Relaxed structures: Hf4Bi2SbP

The amount of Zr in Hf4Bi2SbP was varied, by putting it in place of one Hf atom (3-fold site) in cells of 32 and 8 atoms. In each cell the atoms and the lattice relaxed.

Hf4Bi2SbP (P-3m1), relaxed in PBEsol (Quantum ESPRESSO):
{"group": "P-3m1", "cell": {"a": 3.913, "c": 13.607}, "sites": [["Bi", "2d", "1/3", "2/3", 0.2629], ["Hf", "2d", "1/3", "2/3", 0.5909], ["Hf", "2d", "1/3", "2/3", 0.8777], ["P", "1b", 0, 0, 0.5], ["Sb", "1a", 0, 0, 0]]}

Hf4Bi2SbP (P-3m1), relaxed in AM05 (VASP):
{"group": "P-3m1", "cell": {"a": 3.9, "c": 13.62}, "sites": [["Bi", "2d", "1/3", "2/3", 0.2632], ["Hf", "2d", "1/3", "2/3", 0.5905], ["Hf", "2d", "1/3", "2/3", 0.8777], ["P", "1b", 0, 0, 0.5], ["Sb", "1a", 0, 0, 0]]}

Zr substituting for Hf (3-fold site) in Hf4Bi2SbP (P-3m1), 6.25% Zr, relaxed in r2SCAN (VASP):
{"group": "P3m1", "cell": {"a": 7.922, "c": 13.596}, "sites": [["Bi", "1a", 0, 0, 0.7376], ["Bi", "1b", "1/3", "2/3", 0.2624], ["Bi", "3d", 0.3347, 0.1673, 0.2616], ["Bi", "3d", 0.5003, 0.0007, 0.7378], ["Hf", "1a", 0, 0, 0.1228], ["Hf", "1b", "1/3", "2/3", 0.5919], ["Hf", "1b", "1/3", "2/3", 0.8768], ["Hf", "3d", 0.0001, 0.5001, 0.4097], ["Hf", "3d", 0.0004, 0.5002, 0.1225], ["Hf", "3d", 0.3333, 0.1667, 0.877], ["Hf", "3d", 0.3333, 0.1667, 0.5904], ["P", "1c", "2/3", "1/3", 0.4999], ["P", "3d", 0.168, 0.336, 0.5012], ["Sb", "1c", "2/3", "1/3", 0.9999], ["Sb", "3d", 0.1666, 0.3333, 0.9997], ["Zr", "1a", 0, 0, 0.4089]]}

Zr substituting for Hf (3-fold site) in Hf4Bi2SbP (P-3m1), 6.25% Zr, relaxed in PBEsol (Quantum ESPRESSO):
{"group": "P3m1", "cell": {"a": 7.826, "c": 13.63}, "sites": [["Bi", "1a", 0, 0, 0.7368], ["Bi", "1b", "1/3", "2/3", 0.2628], ["Bi", "3d", 0.3343, 0.1672, 0.2625], ["Bi", "3d", 0.5003, 0.0006, 0.7372], ["Hf", "1a", 0, 0, 0.1227], ["Hf", "1b", "1/3", "2/3", 0.5916], ["Hf", "1b", "1/3", "2/3", 0.8771], ["Hf", "3d", 0.0006, 0.5003, 0.4096], ["Hf", "3d", 0.3328, 0.1664, 0.8773], ["Hf", "3d", 0.3335, 0.1668, 0.5905], ["Hf", "3d", 0.5002, 0.0003, 0.1224], ["P", "1c", "2/3", "1/3", 0.4997], ["P", "3d", 0.1676, 0.3351, 0.501], ["Sb", "1c", "2/3", "1/3", 0.9995], ["Sb", "3d", 0.1667, 0.3334, 0.9999], ["Zr", "1a", 0, 0, 0.4089]]}

Zr substituting for Hf (3-fold site) in Hf4Bi2SbP (P-3m1), 25% Zr, relaxed in r2SCAN (VASP):
8
Lattice="1.9854 -3.4389 0 1.9854 3.4389 0 0 0 13.6302" pbc="T T T"
Hf 1.985 -1.146 1.65
Bi 1.985 1.146 3.538
Zr 1.985 -1.146 5.569
P 0 0 6.863
Hf 1.985 1.146 8.076
Bi 1.985 -1.146 10.067
Hf 1.985 1.146 11.955
Sb 0 0 13.618

Zr substituting for Hf (3-fold site) in Hf4Bi2SbP (P-3m1), 25% Zr, relaxed in PBEsol (Quantum ESPRESSO):
8
Lattice="1.9599 -3.3946 0 1.9599 3.3946 0 0 0 13.6545" pbc="T T T"
Hf 1.96 -1.132 1.654
Bi 1.96 1.132 3.564
Zr 1.96 -1.132 5.579
P 0 0 6.863
Hf 1.96 1.132 8.085
Bi 1.96 -1.132 10.074
Hf 1.96 1.132 11.981
Sb 0 0 13.645

Zr substituting for Hf (3-fold site) in Hf4Bi2SbP (P-3m1), 25% Zr, relaxed in AM05 (VASP):
8
Lattice="1.9542 -3.3848 0 1.9542 3.3848 0 0 0 13.6653" pbc="T T T"
Hf 1.954 -1.128 1.651
Bi 1.954 1.128 3.566
Zr 1.954 -1.128 5.589
P 0 0 6.871
Hf 1.954 1.128 8.09
Bi 1.954 -1.128 10.08
Hf 1.954 1.128 11.992
Sb 0 0 13.655
